Relaxed structures: Sr2AlNbO6

In Sr2AlNbO6, every Sr atom was replaced by Mg, Ca or Ba. Each began in the structure of Sr2AlNbO6, and the atoms and the lattice relaxed within its symmetry.

Mg2AlNbO6 (I4/m), unstable to distortion according to a learned potential, relaxed in r2SCAN (our DFT code):
{"group": "I4/m", "cell": {"a": 5.269, "c": 7.412}, "sites": [["Al", "2a", 0, 0, 0], ["Mg", "4d", 0, 0.5, 0.25], ["Nb", "2b", 0, 0, 0.5], ["O", "4e", 0, 0, 0.2418], ["O", "8h", 0.1654, 0.3249, 0]]}

Mg2AlNbO6 (I4/m), unstable to distortion according to a learned potential, relaxed in HSE06 (VASP):
{"group": "I4/m", "cell": {"a": 5.257, "c": 7.377}, "sites": [["Al", "2a", 0, 0, 0], ["Mg", "4d", 0, 0.5, 0.25], ["Nb", "2b", 0, 0, 0.5], ["O", "4e", 0, 0, 0.2424], ["O", "8h", 0.1666, 0.3254, 0]]}

Ca2AlNbO6 (I4/m), unstable to distortion according to a learned potential, relaxed in r2SCAN (our DFT code):
{"group": "I4/m", "cell": {"a": 5.359, "c": 7.725}, "sites": [["Al", "2a", 0, 0, 0], ["Ca", "4d", 0, 0.5, 0.25], ["Nb", "2b", 0, 0, 0.5], ["O", "4e", 0, 0, 0.2447], ["O", "8h", 0.191, 0.2989, 0]]}

Ca2AlNbO6 (I4/m), unstable to distortion according to a learned potential, relaxed in HSE06 (VASP):
{"group": "I4/m", "cell": {"a": 5.358, "c": 7.706}, "sites": [["Al", "2a", 0, 0, 0], ["Ca", "4d", 0, 0.5, 0.25], ["Nb", "2b", 0, 0, 0.5], ["O", "4e", 0, 0, 0.2455], ["O", "8h", 0.1946, 0.2971, 0]]}

Ca2AlNbO6 (I4/m), held on the lattice of Sr2AlNbO6, relaxed in PBEsol (our DFT code):
{"group": "I4/m", "cell": {"a": 5.486, "c": 7.774}, "sites": [["Al", "2a", 0, 0, 0], ["Ca", "4d", 0, 0.5, 0.25], ["Nb", "2b", 0, 0, 0.5], ["O", "4e", 0, 0, 0.245], ["O", "8h", 0.1954, 0.2988, 0]]}

Ca2AlNbO6 (I4/m), held on the lattice of Sr2AlNbO6, relaxed in r2SCAN (our DFT code):
{"group": "I4/m", "cell": {"a": 5.506, "c": 7.787}, "sites": [["Al", "2a", 0, 0, 0], ["Ca", "4d", 0, 0.5, 0.25], ["Nb", "2b", 0, 0, 0.5], ["O", "4e", 0, 0, 0.2448], ["O", "8h", 0.1977, 0.2962, 0]]}

Ca2AlNbO6 (I4/m), held on the lattice of Sr2AlNbO6, relaxed in HSE06 (VASP):
{"group": "I4/m", "cell": {"a": 5.496, "c": 7.773}, "sites": [["Al", "2a", 0, 0, 0], ["Ca", "4d", 0, 0.5, 0.25], ["Nb", "2b", 0, 0, 0.5], ["O", "4e", 0, 0, 0.2458], ["O", "8h", 0.201, 0.2945, 0]]}
